Relaxed structures: TiPtSi2

Films of TiPtSi2 with (100) faces were cut to different thicknesses. Each has the bulk's composition, and bare surfaces. Indices refer to the conventional cell of the ordered crystal (Pmn21). The in-plane lattice was held at the bulk's, and all atoms relaxed.

The (100) surface of TiPtSi2 (Pmn21), 5.3 Å film, relaxed in PBE (VASP):
12
Lattice="5.5188 0 0 0 6.3101 0 0 0 16.5665" pbc="T T F"
Si 2.208 2.752 6.374
Ti 1.455 5.119 6.549
Si 4.994 0.451 6.674
Pt 4.256 4.332 6.702
Pt 1.313 1.107 8.283
Ti 3.903 2.1 8.283
Si 0.657 3.507 8.283
Si 3.276 5.839 8.283
Si 4.994 0.451 9.892
Pt 4.256 4.332 9.865
Ti 1.455 5.119 10.018
Si 2.208 2.752 10.193
